Relaxed structures: CsRb2LaI6

In CsRb2LaI6, a fraction x of the Rb atoms was replaced by K. Every composition used one cell of 10 atoms with 2 of these sites, and the atoms and the lattice relaxed.

CsRb2LaI6 (R3), relaxed in HSE06 (our DFT code):
{"group": "R3", "cell": {"a": 9.144, "c": 23.857}, "sites": [["Cs", "3a", 0, 0, 0.0027], ["I", "9b", 0.0009, 0.7288, 0.4076], ["I", "9b", 0.0226, 0.3914, 0.2292], ["La", "3a", 0, 0, 0.4913], ["Rb", "3a", 0, 0, 0.2878], ["Rb", "3a", 0, 0, 0.8]]}

CsRb2LaI6 (R3), relaxed in mBEEF (VASP):
{"group": "R3", "cell": {"a": 9.15, "c": 23.797}, "sites": [["Cs", "3a", 0, 0, 0.0027], ["I", "9b", 0.0037, 0.7289, 0.4072], ["I", "9b", 0.0243, 0.3892, 0.2297], ["La", "3a", 0, 0, 0.4911], ["Rb", "3a", 0, 0, 0.2868], ["Rb", "3a", 0, 0, 0.8009]]}

CsRb2LaI6 (R3), relaxed in LDA (CP2K):
{"group": "R3", "cell": {"a": 8.893, "c": 21.782}, "sites": [["Cs", "3a", 0, 0, 0.0155], ["I", "9b", 0.0186, 0.398, 0.2366], ["I", "9b", 0.0292, 0.744, 0.3986], ["La", "3a", 0, 0, 0.4906], ["Rb", "3a", 0, 0, 0.2761], ["Rb", "3a", 0, 0, 0.8044]]}

CsKRbLaI6 (R3), relaxed in PBEsol (our DFT code):
{"group": "R3", "cell": {"a": 8.826, "c": 23.339}, "sites": [["Cs", "3a", 0, 0, 0.9921], ["I", "9b", 0.0597, 0.3484, 0.1032], ["I", "9b", 0.0716, 0.6954, 0.2625], ["K", "3a", 0, 0, 0.1939], ["La", "3a", 0, 0, 0.5106], ["Rb", "3a", 0, 0, 0.7143]]}

CsKRbLaI6 (R3), relaxed in r2SCAN (our DFT code):
{"group": "R3", "cell": {"a": 8.934, "c": 23.874}, "sites": [["Cs", "3a", 0, 0, 0.0065], ["I", "9b", 0.0169, 0.3898, 0.229], ["I", "9b", 0.0293, 0.7367, 0.405], ["K", "3a", 0, 0, 0.8073], ["La", "3a", 0, 0, 0.4888], ["Rb", "3a", 0, 0, 0.2874]]}

CsKRbLaI6 (R3), relaxed in mBEEF (VASP):
{"group": "R3", "cell": {"a": 8.948, "c": 24.178}, "sites": [["Cs", "3a", 0, 0, 0.0055], ["I", "9b", 0.019, 0.3868, 0.2277], ["I", "9b", 0.0273, 0.7349, 0.4063], ["K", "3a", 0, 0, 0.8074], ["La", "3a", 0, 0, 0.4886], ["Rb", "3a", 0, 0, 0.2885]]}

CsKRbLaI6 (R3), relaxed in LDA (CP2K):
{"group": "R3", "cell": {"a": 8.606, "c": 22.405}, "sites": [["Cs", "3a", 0, 0, 0.0198], ["I", "9b", 0.0139, 0.4029, 0.2353], ["I", "9b", 0.0262, 0.6041, 0.0634], ["K", "3a", 0, 0, 0.8118], ["La", "3a", 0, 0, 0.4864], ["Rb", "3a", 0, 0, 0.278]]}

CsK2LaI6 (R3), relaxed in PBEsol (our DFT code) (doubtful: two programs disagree under PBEsol):
{"group": "R3", "cell": {"a": 8.769, "c": 22.954}, "sites": [["Cs", "3a", 0, 0, 0.9907], ["I", "9b", 0.046, 0.3507, 0.103], ["I", "9b", 0.0774, 0.7045, 0.2649], ["K", "3a", 0, 0, 0.1918], ["K", "3a", 0, 0, 0.7112], ["La", "3a", 0, 0, 0.5106]]}

CsK2LaI6 (R3), relaxed in r2SCAN (our DFT code) (doubtful: two programs disagree under PBEsol):
{"group": "R3", "cell": {"a": 8.861, "c": 23.504}, "sites": [["Cs", "3a", 0, 0, 0.0079], ["I", "9b", 0.0193, 0.3746, 0.229], ["I", "9b", 0.0368, 0.6271, 0.0692], ["K", "3a", 0, 0, 0.2911], ["K", "3a", 0, 0, 0.8096], ["La", "3a", 0, 0, 0.4888]]}

CsK2LaI6 (R3), relaxed in mBEEF (VASP):
{"group": "R3", "cell": {"a": 8.877, "c": 23.797}, "sites": [["Cs", "3a", 0, 0, 0.0066], ["I", "9b", 0.0166, 0.312, 0.5611], ["I", "9b", 0.0366, 0.7412, 0.4039], ["K", "3a", 0, 0, 0.2922], ["K", "3a", 0, 0, 0.8096], ["La", "3a", 0, 0, 0.4888]]}

CsK2LaI6 (R3), relaxed in LDA (CP2K):
{"group": "R3", "cell": {"a": 8.537, "c": 22.222}, "sites": [["Cs", "3a", 0, 0, 0.02], ["I", "9b", 0.015, 0.384, 0.234], ["I", "9b", 0.024, 0.5992, 0.0621], ["K", "3a", 0, 0, 0.2839], ["K", "3a", 0, 0, 0.8132], ["La", "3a", 0, 0, 0.4865]]}
